Ir3Ni2Ge2Si3 (Cmmm)

Ir3Ni2Ge2Si3 was derived from Co3Ni2Ge2Si3 (Cmmm; itself made from CoSi by substitution) by replacing Co by Ir.

PBE+D3(BJ): plane-wave DFT (VASP), gave the structure

Computing times, on virtual CPUs of a shared server
Method | k-points | One run
PBE+D3(BJ) (VASP) | 12×8×8 | 2.4 min on 8 CPUs
One run is the wall time to compute the 10-atom cell from scratch, at fixed geometry with those k-points, plus any analysis of its bands, orbitals and charges, which differs between methods.

A machine-learned potential finds that this structure, once disturbed, distorts and gains at least 49 meV per atom. The density of states is a broadened average over interpolated bands, and can be 20% or more from the value at the Fermi level itself. The properties listed below are for a state with no moment on Ni.

The crystal is orthorhombic, Cmmm (No. 65), with a = 3.999 Å, b = 24.297 Å, c = 2.828 Å. Its sites are Si 4j (0, 0.3971, 1/2), 2d (0, 0, 1/2); Ir 4i (0, 0.0844, 0), 2b (0, 1/2, 0); Ni 4i (0, 0.3227, 0); Ge 4j (0, 0.2046, 1/2).

Method | Formation energy (eV/atom) | Volume per atom (Å³) | Density of states at E_F (states/eV per atom)
PBE+D3(BJ) | −0.343 | 13.74 | 0.34

It has no band gap in PBE+D3(BJ), and the states at the Fermi level are mainly Ir d and Ni d.